In4AlGaP2As4 (Cm)

In4AlGaP2As4 was derived from In2AlPAs2 (P3m1; itself made from InAs by substitution) by replacing 50% of the Al by Ga in an ordered pattern.

Method
We optimised the atoms and lattice with plane-wave r2SCAN in our DFT code, keeping the symmetry. We then ran the hybrid HSE06 (VASP) on the result.

Computing times, on virtual CPUs of a shared AMD EPYC server
Method | k-points | One run
r2SCAN (our DFT code) | 6×6×6 | 3.2 min on 2 CPUs
r2SCAN+D3(BJ) (our DFT code) | 6×6×6 | 3.2 min on 1 CPU
TASK (VASP) | 6×6×6 | not given
r2SCAN0 (VASP) | 3×3×3 | not given
HSE06 (VASP) | 3×3×3 | not given
One run is the wall time to compute the 12-atom cell from scratch, at fixed geometry with those k-points, plus any analysis of its bands, orbitals and charges, which differs between methods.

The formation energy's elemental references include orthorhombic P.

Structure
The crystal is monoclinic (Cm). Its primitive cell in extended XYZ format, in Å:
12
Lattice="-4.1705 0 0 0 7.2146 0.003 -2.0853 -3.6116 -10.2315" pbc="T T T"
Ga -2.085 3.605 -7.67
Al -4.171 -0.008 -7.672
P -4.171 4.809 -3.405
P -2.085 1.201 -3.408
As -2.085 3.604 -10.12
As -4.171 -0.004 -10.116
As -2.085 -1.202 -6.922
As -4.171 2.398 -6.918
In -4.171 4.808 -0.856
In -2.085 1.203 -0.858
In -2.085 -1.205 -4.271
In -4.171 2.405 -4.269

Properties
Property | Method and value
Band gap (eV) | r2SCAN gives 0.64, HSE06 gives 0.96
Formation energy (eV/atom) | r2SCAN gives −0.417
Volume per atom (Å³) | r2SCAN gives 25.65

In r2SCAN the gap is direct in this ordered cell; the valence edge is mainly As p; the conduction edge is mainly In s, As s and Ga s. r2SCAN0 typically makes a semiconductor's gap 0.7 eV too wide. The hybrid r2SCAN0 in the program VASP disagrees on the band gap, giving 1.71 eV. PBEsol+D3 in the program GPAW disagrees on the band gap, giving 0.15 eV. The tight-binding model GFN1-xTB has no result, as it failed a test of convergence.

Stability
At 0 K, r2SCAN finds no imaginary vibration at the zone centre.